Relaxed structures: Mn2Ga5

Films of Mn2Ga5 with (100) faces were cut to different thicknesses. Each has the bulk's composition, and bare surfaces. The in-plane lattice was held at the bulk's, and all atoms relaxed.

The (100) surface of Mn2Ga5 (P4/mbm), 4.3 Å film, spin-polarized, relaxed in r2SCAN:
7
Lattice="8.7995 0 0 0 2.6927 0 0 0 16.5598" pbc="T T F"
Ga 4.958 1.346 6.148
Mn 7.085 0 6.929
Ga 2.996 1.346 7.741
Ga 0 1.346 8.28
Ga 5.803 1.346 8.819
Mn 1.715 0 9.63
Ga 3.841 1.346 10.412

The (100) surface of Mn2Ga5 (P4/mbm), 4.3 Å film, spin-polarized, relaxed in PBEsol:
7
Lattice="8.6505 0 0 0 2.6482 0 0 0 16.5598" pbc="T T F"
Ga 5.143 1.324 6.195
Mn 6.811 0 7.391
Ga 2.965 1.324 7.458
Ga 0 1.324 8.28
Ga 5.686 1.324 9.102
Mn 1.839 0 9.169
Ga 3.508 1.324 10.365

The (100) surface of Mn2Ga5 (P4/mbm), 8.7 Å film, spin-polarized, relaxed in r2SCAN:
14
Lattice="8.7995 0 0 0 2.6927 0 0 0 20.8852" pbc="T T F"
Ga 4.891 1.346 6.333
Mn 7.061 0 6.974
Ga 0.304 1.346 7.755
Ga 2.966 1.346 7.927
Ga 5.864 1.346 8.895
Mn 1.567 0 9.696
Ga 8.147 1.346 10.353
Ga 3.747 1.346 10.532
Mn 5.967 0 11.189
Ga 1.465 1.346 11.991
Ga 7.365 1.346 12.958
Ga 4.703 1.346 13.13
Mn 2.661 0 13.911
Ga 0.491 1.346 14.553

The (100) surface of Mn2Ga5 (P4/mbm), 8.7 Å film, spin-polarized, relaxed in PBEsol:
14
Lattice="8.6505 0 0 0 2.6482 0 0 0 20.8852" pbc="T T F"
Ga 4.825 1.324 6.405
Mn 6.888 0 6.958
Ga 0.159 1.324 7.886
Ga 2.82 1.324 7.889
Ga 5.948 1.324 8.914
Mn 1.554 0 9.714
Ga 3.757 1.324 10.362
Ga 8.082 1.324 10.523
Mn 5.88 0 11.171
Ga 1.623 1.324 11.971
Ga 4.484 1.324 12.999
Ga 7.145 1.324 12.996
Mn 2.563 0 13.927
Ga 0.5 1.324 14.48

The (100) surface of Mn2Ga5 (P4/mbm), 13.0 Å film, spin-polarized, relaxed in r2SCAN:
21
Lattice="8.7995 0 0 0 2.6927 0 0 0 25.2105" pbc="T T F"
Ga 4.87 1.346 6.332
Mn 7.032 0 6.789
Ga 2.776 1.346 7.685
Ga 0.172 1.346 7.808
Ga 6.077 1.346 8.821
Mn 1.523 0 9.692
Ga 3.782 1.346 10.101
Ga 8.239 1.346 10.601
Mn 6.018 0 11.063
Ga 1.741 1.346 12.063
Ga 4.4 1.346 12.605
Ga 7.059 1.346 13.148
Mn 2.782 0 14.147
Ga 0.561 1.346 14.609
Ga 5.018 1.346 15.11
Mn 7.277 0 15.518
Ga 2.722 1.346 16.389
Ga 8.627 1.346 17.402
Ga 6.023 1.346 17.525
Mn 1.767 0 18.421
Ga 3.93 1.346 18.878

The (100) surface of Mn2Ga5 (P4/mbm), 13.0 Å film, spin-polarized, relaxed in PBEsol:
21
Lattice="8.6505 0 0 0 2.6482 0 0 0 25.2105" pbc="T T F"
Ga 4.787 1.324 6.436
Mn 6.857 0 6.928
Ga 2.67 1.324 7.764
Ga 0.096 1.324 7.906
Ga 6.006 1.324 8.899
Mn 1.494 0 9.769
Ga 3.713 1.324 10.124
Ga 8.095 1.324 10.654
Mn 5.901 0 11.103
Ga 1.71 1.324 12.069
Ga 4.325 1.324 12.605
Ga 6.94 1.324 13.142
Mn 2.749 0 14.108
Ga 0.555 1.324 14.556
Ga 4.938 1.324 15.087
Mn 7.157 0 15.441
Ga 2.644 1.324 16.311
Ga 8.554 1.324 17.305
Ga 5.98 1.324 17.446
Mn 1.794 0 18.282
Ga 3.863 1.324 18.774
